Relaxed structures: BiSbTe3

In BiSbTe3, every Bi atom was replaced by Ga or In. Each began in the structure of BiSbTe3, and the atoms and the lattice relaxed within its symmetry.

BiSbTe3 (P21/m), relaxed in r2SCAN (VASP):
{"group": "P2_1/m", "cell": {"a": 7.567, "b": 4.333, "c": 11.446, "beta": 101.27}, "sites": [["Bi", "2e", 0.1331, 0.75, 0.1446], ["Sb", "2e", 0.2662, 0.75, 0.5008], ["Te", "2e", 0.0383, 0.25, 0.3368], ["Te", "2e", 0.2528, 0.25, 0.9858], ["Te", "2e", 0.468, 0.25, 0.6593]]}

GaSbTe3 (P21/m), unstable to distortion according to a learned potential, relaxed in PBEsol (VASP):
{"group": "P2_1/m", "cell": {"a": 7.246, "b": 4.071, "c": 10.337, "beta": 100.02}, "sites": [["Ga", "2e", 0.0967, 0.75, 0.1296], ["Sb", "2e", 0.2651, 0.75, 0.511], ["Te", "2e", 0.0343, 0.25, 0.3161], ["Te", "2e", 0.257, 0.25, 0.0085], ["Te", "2e", 0.4663, 0.25, 0.6855]]}

InSbTe3 (P21/m), unstable to distortion according to a learned potential, relaxed in r2SCAN (VASP):
{"group": "P2_1/m", "cell": {"a": 7.605, "b": 4.23, "c": 10.975, "beta": 99.24}, "sites": [["In", "2e", 0.0843, 0.75, 0.1371], ["Sb", "2e", 0.2692, 0.75, 0.5098], ["Te", "2e", 0.0357, 0.25, 0.3267], ["Te", "2e", 0.2584, 0.25, 0.0169], ["Te", "2e", 0.458, 0.25, 0.6656]]}

InSbTe3 (P21/m), unstable to distortion according to a learned potential, relaxed in PBEsol (VASP):
{"group": "P2_1/m", "cell": {"a": 7.397, "b": 4.208, "c": 10.765, "beta": 101.09}, "sites": [["In", "2e", 0.0933, 0.75, 0.1385], ["Sb", "2e", 0.2697, 0.75, 0.5076], ["Te", "2e", 0.0307, 0.25, 0.3269], ["Te", "2e", 0.2683, 0.25, 0.0188], ["Te", "2e", 0.4651, 0.25, 0.6728]]}

InSbTe3 (P21/m), held on the lattice of BiSbTe3, relaxed in r2SCAN (VASP):
{"group": "P2_1/m", "cell": {"a": 7.569, "b": 4.332, "c": 11.453, "beta": 101.33}, "sites": [["In", "2e", 0.0758, 0.75, 0.1386], ["Sb", "2e", 0.2638, 0.75, 0.5041], ["Te", "2e", 0.0265, 0.25, 0.3227], ["Te", "2e", 0.2573, 0.25, 0.0331], ["Te", "2e", 0.4587, 0.25, 0.6532]]}

InSbTe3 (P21/m), held on the lattice of BiSbTe3, relaxed in PBEsol (VASP):
{"group": "P2_1/m", "cell": {"a": 7.385, "b": 4.276, "c": 11.157, "beta": 100.47}, "sites": [["In", "2e", 0.0837, 0.75, 0.1383], ["Sb", "2e", 0.2643, 0.75, 0.5046], ["Te", "2e", 0.0325, 0.25, 0.3254], ["Te", "2e", 0.2649, 0.25, 0.0264], ["Te", "2e", 0.4571, 0.25, 0.661]]}
